Relaxed structures: Sn4Ge4SeTe7

Biaxial strain was applied to Sn4Ge4SeTe7 in the (100) plane. Positive strain is tensile. Indices refer to the conventional cell of the ordered crystal (Cm). The atoms and the rest of the lattice relaxed, so that the only stress is the imposed one.

Sn4Ge4SeTe7 (Cm), relaxed in PBEsol (VASP):
{"group": "Cm", "cell": {"a": 28.529, "b": 4.277, "c": 7.47, "beta": 94.82}, "sites": [["Ge", "2a", 0.1184, 0, 0.4], ["Ge", "2a", 0.2423, 0, 0.7557], ["Ge", "2a", 0.369, 0, 0.1215], ["Ge", "2a", 0.4974, 0, 0.4963], ["Se", "2a", 0.0647, 0, 0.6669], ["Sn", "2a", 0.0026, 0, 0.998], ["Sn", "2a", 0.1164, 0.5, 0.8554], ["Sn", "2a", 0.2465, 0.5, 0.2424], ["Sn", "2a", 0.375, 0.5, 0.6205], ["Te", "2a", 0.0693, 0.5, 0.2166], ["Te", "2a", 0.1863, 0, 0.0518], ["Te", "2a", 0.1915, 0.5, 0.5743], ["Te", "2a", 0.3157, 0, 0.4295], ["Te", "2a", 0.3169, 0.5, 0.9434], ["Te", "2a", 0.4432, 0, 0.812], ["Te", "2a", 0.4447, 0.5, 0.3158]]}

Sn4Ge4SeTe7 (Cm), -0.75% biaxial strain in the (100) plane, relaxed in r2SCAN (VASP):
{"group": "Cm", "cell": {"a": 30.401, "b": 4.275, "c": 7.448, "beta": 94.63}, "sites": [["Ge", "2a", 0.0061, 0.5, 0.5043], ["Ge", "2a", 0.1349, 0.5, 0.8807], ["Ge", "2a", 0.2614, 0.5, 0.2492], ["Ge", "2a", 0.3851, 0.5, 0.6021], ["Se", "2a", 0.4299, 0.5, 0.3233], ["Sn", "2a", 0.1266, 0, 0.3784], ["Sn", "2a", 0.2542, 0, 0.7554], ["Sn", "2a", 0.3827, 0, 0.1408], ["Sn", "2a", 0.4999, 0.5, 0.0028], ["Te", "2a", 0.0532, 0, 0.6813], ["Te", "2a", 0.0549, 0.5, 0.1918], ["Te", "2a", 0.1815, 0.5, 0.5712], ["Te", "2a", 0.1819, 0, 0.0568], ["Te", "2a", 0.3078, 0, 0.4281], ["Te", "2a", 0.3096, 0.5, 0.9461], ["Te", "2a", 0.4302, 0, 0.7875]]}

Sn4Ge4SeTe7 (Cm), -0.75% biaxial strain in the (100) plane, relaxed in PBEsol (VASP):
{"group": "Cm", "cell": {"a": 28.776, "b": 4.245, "c": 7.414, "beta": 94.69}, "sites": [["Ge", "2a", 0.1185, 0, 0.3983], ["Ge", "2a", 0.2421, 0, 0.7546], ["Ge", "2a", 0.3687, 0, 0.1211], ["Ge", "2a", 0.497, 0, 0.4973], ["Se", "2a", 0.065, 0, 0.6683], ["Sn", "2a", 0.0027, 0, 0.9964], ["Sn", "2a", 0.1165, 0.5, 0.8562], ["Sn", "2a", 0.2466, 0.5, 0.2425], ["Sn", "2a", 0.375, 0.5, 0.62], ["Te", "2a", 0.0692, 0.5, 0.2161], ["Te", "2a", 0.1865, 0, 0.0536], ["Te", "2a", 0.1915, 0.5, 0.5734], ["Te", "2a", 0.3157, 0, 0.4309], ["Te", "2a", 0.3169, 0.5, 0.9426], ["Te", "2a", 0.4431, 0, 0.8128], ["Te", "2a", 0.445, 0.5, 0.3158]]}

Sn4Ge4SeTe7 (Cm), -1.5% biaxial strain in the (100) plane, relaxed in r2SCAN (VASP):
{"group": "Cm", "cell": {"a": 30.733, "b": 4.243, "c": 7.392, "beta": 94.51}, "sites": [["Ge", "2a", 0.1149, 0, 0.3971], ["Ge", "2a", 0.2382, 0, 0.7496], ["Ge", "2a", 0.3648, 0, 0.1187], ["Ge", "2a", 0.4936, 0, 0.4964], ["Se", "2a", 0.0705, 0, 0.6783], ["Sn", "2a", 0.0001, 0, 0.9961], ["Sn", "2a", 0.1174, 0.5, 0.8605], ["Sn", "2a", 0.2458, 0.5, 0.245], ["Sn", "2a", 0.3734, 0.5, 0.6214], ["Te", "2a", 0.0698, 0.5, 0.2121], ["Te", "2a", 0.1907, 0, 0.0553], ["Te", "2a", 0.1921, 0.5, 0.5706], ["Te", "2a", 0.3181, 0.5, 0.9419], ["Te", "2a", 0.3186, 0, 0.4298], ["Te", "2a", 0.445, 0, 0.8089], ["Te", "2a", 0.447, 0.5, 0.3183]]}

Sn4Ge4SeTe7 (Cm), -1.5% biaxial strain in the (100) plane, relaxed in PBEsol (VASP):
{"group": "Cm", "cell": {"a": 29.022, "b": 4.213, "c": 7.358, "beta": 94.55}, "sites": [["Ge", "2a", 0.0034, 0.5, 0.5026], ["Ge", "2a", 0.1316, 0.5, 0.8791], ["Ge", "2a", 0.2581, 0.5, 0.2457], ["Ge", "2a", 0.3812, 0.5, 0.6041], ["Se", "2a", 0.4346, 0.5, 0.3304], ["Sn", "2a", 0.1249, 0, 0.3805], ["Sn", "2a", 0.2534, 0, 0.7571], ["Sn", "2a", 0.3835, 0, 0.1434], ["Sn", "2a", 0.4972, 0.5, 0.0057], ["Te", "2a", 0.0549, 0, 0.6846], ["Te", "2a", 0.0571, 0.5, 0.1864], ["Te", "2a", 0.1831, 0, 0.0579], ["Te", "2a", 0.1844, 0.5, 0.5673], ["Te", "2a", 0.3085, 0, 0.427], ["Te", "2a", 0.3135, 0.5, 0.944], ["Te", "2a", 0.4308, 0, 0.7844]]}

Sn4Ge4SeTe7 (Cm), -2.25% biaxial strain in the (100) plane, relaxed in r2SCAN (VASP):
{"group": "Cm", "cell": {"a": 31.102, "b": 4.211, "c": 7.336, "beta": 94.38}, "sites": [["Ge", "2a", 0.115, 0, 0.3964], ["Ge", "2a", 0.238, 0, 0.7489], ["Ge", "2a", 0.3645, 0, 0.118], ["Ge", "2a", 0.4931, 0, 0.4971], ["Se", "2a", 0.0709, 0, 0.6796], ["Sn", "2a", 0.0001, 0, 0.995], ["Sn", "2a", 0.1174, 0.5, 0.8617], ["Sn", "2a", 0.2458, 0.5, 0.2453], ["Sn", "2a", 0.3732, 0.5, 0.6211], ["Te", "2a", 0.0699, 0.5, 0.212], ["Te", "2a", 0.1909, 0, 0.0565], ["Te", "2a", 0.1921, 0.5, 0.5698], ["Te", "2a", 0.3182, 0.5, 0.9409], ["Te", "2a", 0.3187, 0, 0.4305], ["Te", "2a", 0.445, 0, 0.8097], ["Te", "2a", 0.4472, 0.5, 0.3176]]}

Sn4Ge4SeTe7 (Cm), -2.25% biaxial strain in the (100) plane, relaxed in PBEsol (VASP):
{"group": "Cm", "cell": {"a": 29.287, "b": 4.181, "c": 7.302, "beta": 94.44}, "sites": [["Ge", "2a", 0.119, 0, 0.3946], ["Ge", "2a", 0.2417, 0, 0.7537], ["Ge", "2a", 0.368, 0, 0.1209], ["Ge", "2a", 0.4963, 0, 0.4983], ["Se", "2a", 0.0656, 0, 0.6707], ["Sn", "2a", 0.003, 0, 0.9928], ["Sn", "2a", 0.1166, 0.5, 0.857], ["Sn", "2a", 0.2467, 0.5, 0.2429], ["Sn", "2a", 0.3752, 0.5, 0.6189], ["Te", "2a", 0.0691, 0.5, 0.2154], ["Te", "2a", 0.1865, 0, 0.0577], ["Te", "2a", 0.1915, 0.5, 0.5722], ["Te", "2a", 0.3155, 0, 0.4342], ["Te", "2a", 0.317, 0.5, 0.9412], ["Te", "2a", 0.4428, 0, 0.8147], ["Te", "2a", 0.4454, 0.5, 0.315]]}

Sn4Ge4SeTe7 (Cm), -2.25% biaxial strain in the (100) plane, other dimensions held, relaxed in r2SCAN (VASP):
{"group": "Cm", "cell": {"a": 30.078, "b": 4.211, "c": 7.336, "beta": 94.66}, "sites": [["Ge", "2a", 0.1161, 0, 0.3977], ["Ge", "2a", 0.2393, 0, 0.7519], ["Ge", "2a", 0.3657, 0, 0.1192], ["Ge", "2a", 0.4944, 0, 0.4965], ["Se", "2a", 0.0689, 0, 0.676], ["Sn", "2a", 0.0012, 0, 0.9957], ["Sn", "2a", 0.1173, 0.5, 0.8599], ["Sn", "2a", 0.2463, 0.5, 0.2451], ["Sn", "2a", 0.3741, 0.5, 0.6212], ["Te", "2a", 0.0697, 0.5, 0.2124], ["Te", "2a", 0.1893, 0, 0.0558], ["Te", "2a", 0.1919, 0.5, 0.5707], ["Te", "2a", 0.3176, 0.5, 0.9409], ["Te", "2a", 0.3177, 0, 0.4305], ["Te", "2a", 0.4444, 0, 0.8099], ["Te", "2a", 0.4463, 0.5, 0.3165]]}

Sn4Ge4SeTe7 (Cm), -2.25% biaxial strain in the (100) plane, other dimensions held, relaxed in PBEsol (VASP):
{"group": "Cm", "cell": {"a": 28.523, "b": 4.181, "c": 7.302, "beta": 94.72}, "sites": [["Ge", "2a", 0.1207, 0, 0.3935], ["Ge", "2a", 0.2437, 0, 0.7546], ["Ge", "2a", 0.3698, 0, 0.1228], ["Ge", "2a", 0.4973, 0, 0.4987], ["Se", "2a", 0.0638, 0, 0.6665], ["Sn", "2a", 0.0039, 0, 0.9931], ["Sn", "2a", 0.1161, 0.5, 0.8552], ["Sn", "2a", 0.2466, 0.5, 0.242], ["Sn", "2a", 0.3755, 0.5, 0.619], ["Te", "2a", 0.0689, 0.5, 0.2171], ["Te", "2a", 0.1851, 0, 0.0565], ["Te", "2a", 0.1913, 0.5, 0.5737], ["Te", "2a", 0.3144, 0, 0.4351], ["Te", "2a", 0.3165, 0.5, 0.9422], ["Te", "2a", 0.4421, 0, 0.8163], ["Te", "2a", 0.4442, 0.5, 0.3136]]}
